Relaxed structures: Mg2HgZnSe3S

Hydrostatic pressure was applied to Mg2HgZnSe3S. The atoms and the lattice relaxed at each pressure.

Mg2HgZnSe3S (Cm), relaxed in HSE06 (VASP):
{"group": "Cm", "cell": {"a": 8.328, "b": 8.349, "c": 7.137, "beta": 125.47}, "sites": [["Hg", "2a", 0.0053, 0, 0.0004], ["Mg", "4b", 0.4978, 0.2412, 0.4927], ["S", "2a", 0.3897, 0, 0.2515], ["Se", "2a", 0.3625, 0.5, 0.2542], ["Se", "4b", 0.3748, 0.234, 0.7493], ["Zn", "2a", 0.4972, 0, 0.0098]]}

Mg2HgZnSe3S (Cm), relaxed in r2SCAN (VASP):
{"group": "Cm", "cell": {"a": 8.324, "b": 8.345, "c": 7.111, "beta": 125.55}, "sites": [["Hg", "2a", 0.0051, 0, 0.0001], ["Mg", "4b", 0.4978, 0.2411, 0.4926], ["S", "2a", 0.3916, 0, 0.2515], ["Se", "2a", 0.3609, 0.5, 0.2548], ["Se", "4b", 0.3746, 0.2323, 0.7491], ["Zn", "2a", 0.4976, 0, 0.0102]]}

Mg2HgZnSe3S (Cm), at 1.5 GPa, relaxed in HSE06 (VASP):
{"group": "Cm", "cell": {"a": 8.26, "b": 8.285, "c": 7.071, "beta": 125.51}, "sites": [["Hg", "2a", 0.0055, 0, 0.0009], ["Mg", "4b", 0.4979, 0.2411, 0.4926], ["S", "2a", 0.3898, 0, 0.2516], ["Se", "2a", 0.3625, 0.5, 0.2549], ["Se", "4b", 0.3747, 0.2339, 0.7489], ["Zn", "2a", 0.497, 0, 0.0097]]}

Mg2HgZnSe3S (Cm), at 1.5 GPa, relaxed in PBEsol (VASP):
{"group": "Cm", "cell": {"a": 8.217, "b": 8.254, "c": 7.024, "beta": 125.56}, "sites": [["Hg", "2a", 0.4948, 0.5, 0.9987], ["Mg", "4b", 0.0017, 0.2594, 0.5078], ["S", "2a", 0.111, 0.5, 0.7512], ["Se", "2a", 0.1397, 0, 0.7462], ["Se", "4b", 0.1238, 0.2674, 0.249], ["Zn", "2a", 0.0034, 0.5, 0.9902]]}

Mg2HgZnSe3S (Cm), at 1.5 GPa, relaxed in r2SCAN (VASP):
{"group": "Cm", "cell": {"a": 8.257, "b": 8.284, "c": 7.045, "beta": 125.61}, "sites": [["Hg", "2a", 0.0049, 0, 0.9992], ["Mg", "4b", 0.4977, 0.2411, 0.4925], ["S", "2a", 0.3914, 0, 0.2518], ["Se", "2a", 0.3614, 0.5, 0.2554], ["Se", "4b", 0.3744, 0.2318, 0.7487], ["Zn", "2a", 0.4981, 0, 0.0111]]}

Mg2HgZnSe3S (Cm), at 3 GPa, relaxed in HSE06 (VASP):
{"group": "Cm", "cell": {"a": 8.2, "b": 8.23, "c": 7.01, "beta": 125.57}, "sites": [["Hg", "2a", 0.4944, 0.5, 0.9986], ["Mg", "4b", 0.002, 0.2589, 0.5075], ["S", "2a", 0.1102, 0.5, 0.7482], ["Se", "2a", 0.1376, 0, 0.7444], ["Se", "4b", 0.1253, 0.2662, 0.2515], ["Zn", "2a", 0.0032, 0.5, 0.9907]]}

Mg2HgZnSe3S (Cm), at 3 GPa, relaxed in PBEsol (VASP):
{"group": "Cm", "cell": {"a": 8.157, "b": 8.201, "c": 6.962, "beta": 125.63}, "sites": [["Hg", "2a", 0.0045, 0, 0.0008], ["Mg", "4b", 0.4984, 0.2404, 0.492], ["S", "2a", 0.3886, 0, 0.2488], ["Se", "2a", 0.3606, 0.5, 0.255], ["Se", "4b", 0.3762, 0.2323, 0.7506], ["Zn", "2a", 0.4969, 0, 0.0103]]}

Mg2HgZnSe3S (Cm), at 3 GPa, relaxed in r2SCAN (VASP):
{"group": "Cm", "cell": {"a": 8.198, "b": 8.23, "c": 6.986, "beta": 125.69}, "sites": [["Hg", "2a", 0.4946, 0.5, 0.9989], ["Mg", "4b", 0.0018, 0.2589, 0.5076], ["S", "2a", 0.1086, 0.5, 0.748], ["Se", "2a", 0.1392, 0, 0.7442], ["Se", "4b", 0.1252, 0.2679, 0.2516], ["Zn", "2a", 0.0036, 0.5, 0.9904]]}

Mg2HgZnSe3S (Cm), at 4.5 GPa, relaxed in HSE06 (VASP):
{"group": "Cm", "cell": {"a": 8.146, "b": 8.181, "c": 6.953, "beta": 125.63}, "sites": [["Hg", "2a", 0.4946, 0.5, 0.9987], ["Mg", "4b", 0.0019, 0.259, 0.5077], ["S", "2a", 0.1103, 0.5, 0.7482], ["Se", "2a", 0.1374, 0, 0.7436], ["Se", "4b", 0.1254, 0.2665, 0.2518], ["Zn", "2a", 0.0031, 0.5, 0.9905]]}

Mg2HgZnSe3S (Cm), at 4.5 GPa, relaxed in PBEsol (VASP):
{"group": "Cm", "cell": {"a": 8.105, "b": 8.157, "c": 6.903, "beta": 125.71}, "sites": [["Hg", "2a", 0.4966, 0.5, 0.9996], ["Mg", "4b", 0.001, 0.2598, 0.5082], ["S", "2a", 0.112, 0.5, 0.7513], ["Se", "2a", 0.1392, 0, 0.7437], ["Se", "4b", 0.1234, 0.268, 0.2498], ["Zn", "2a", 0.0033, 0.5, 0.9894]]}

Mg2HgZnSe3S (Cm), at 4.5 GPa, relaxed in r2SCAN (VASP):
{"group": "Cm", "cell": {"a": 8.146, "b": 8.184, "c": 6.93, "beta": 125.75}, "sites": [["Hg", "2a", 0.0052, 0, 0.0012], ["Mg", "4b", 0.4983, 0.241, 0.4922], ["S", "2a", 0.3913, 0, 0.252], ["Se", "2a", 0.3609, 0.5, 0.2566], ["Se", "4b", 0.3748, 0.232, 0.7481], ["Zn", "2a", 0.4964, 0, 0.0095]]}
